Relaxed structures: Co2HfSi2

One point defect at a time was put into Co2HfSi2: Hf vacancy; H interstitial. The perfect cell has 25 atoms. Its lattice was held, and the atoms relaxed.

A neutral Hf vacancy in Co2HfSi2 (I4/mmm), 25-atom cell, relaxed in PBEsol (VASP):
{"group": "I4/m", "cell": {"a": 8.25, "c": 9.523}, "sites": [["Co", "4d", 0, 0.5, 0.25], ["Co", "16i", 0.1018, 0.2031, 0.2562], ["Hf", "8h", 0.0989, 0.6985, 0.5], ["Si", "4e", 0, 0, 0.3781], ["Si", "16i", 0.0957, 0.708, 0.1219]]}

A neutral H interstitial in Co2HfSi2 (I4/mmm), 25-atom cell, relaxed in PBEsol (VASP):
26
Lattice="4.7613 -1.8447 -5.5342 -4.7613 5.5342 -1.8447 4.7613 1.8447 5.5342" pbc="T T T"
Si 1.172 1.848 -5.54
Si 3.621 -0.008 -3.692
Co 2.395 1.845 -3.691
Hf 0.018 3.686 -3.69
Si 3.602 3.69 -3.617
Co 2.367 -0.001 -1.872
Co 7.157 -0.001 -1.841
Si 1.166 1.845 -1.845
Hf 4.778 1.845 -1.845
Co -2.366 3.69 -1.849
Co 2.367 3.69 -1.817
Si 3.602 0 -0.073
Hf 0.018 0.004 0.001
Si 5.924 0.007 -0.005
Co 2.395 1.845 0.002
Co 7.154 1.847 0
Hf 0.036 3.644 0.005
Si 3.621 3.698 0.002
Co -2.353 5.534 0
H -0.773 5.534 0
Co 2.38 5.534 0
Hf 4.797 1.89 1.84
Co 2.393 3.687 1.845
Si 1.163 5.528 1.85
Si 1.172 1.842 1.851
Si 3.616 3.689 3.689
